Relaxed structures: LuAu2In

One point defect at a time was put into LuAu2In: Lu-on-In antisite; Lu-on-Au antisite. The perfect cell has 32 atoms. Its lattice was held, and the atoms relaxed.

A neutral Lu-on-In antisite in LuAu2In (Fm-3m), 32-atom cell, relaxed in PBE (VASP):
{"group": "Fm-3m", "cell": {"a": 13.868}, "sites": [["Au", "32f", 0.1215, 0.1215, 0.1215], ["Au", "32f", 0.1273, 0.1273, 0.3727], ["In", "4b", 0, 0, 0.5], ["In", "24d", 0, 0.25, 0.25], ["Lu", "4a", 0, 0, 0], ["Lu", "8c", 0.25, 0.25, 0.25], ["Lu", "24e", 0, 0, 0.2549]]}

A neutral Lu-on-Au antisite in LuAu2In (Fm-3m), 32-atom cell, relaxed in PBE (VASP):
{"group": "F-43m", "cell": {"a": 13.868}, "sites": [["Au", "4a", 0, 0, 0], ["Au", "4b", 0, 0, 0.5], ["Au", "4c", 0.25, 0.25, 0.25], ["Au", "24f", 0, 0, 0.2512], ["Au", "24g", 0.0179, 0.25, 0.75], ["In", "16e", 0.1198, 0.1198, 0.6198], ["In", "16e", 0.1288, 0.1288, 0.1288], ["Lu", "4d", 0.25, 0.25, 0.75], ["Lu", "16e", 0.1161, 0.1161, 0.8839], ["Lu", "16e", 0.1265, 0.1265, 0.3735]]}
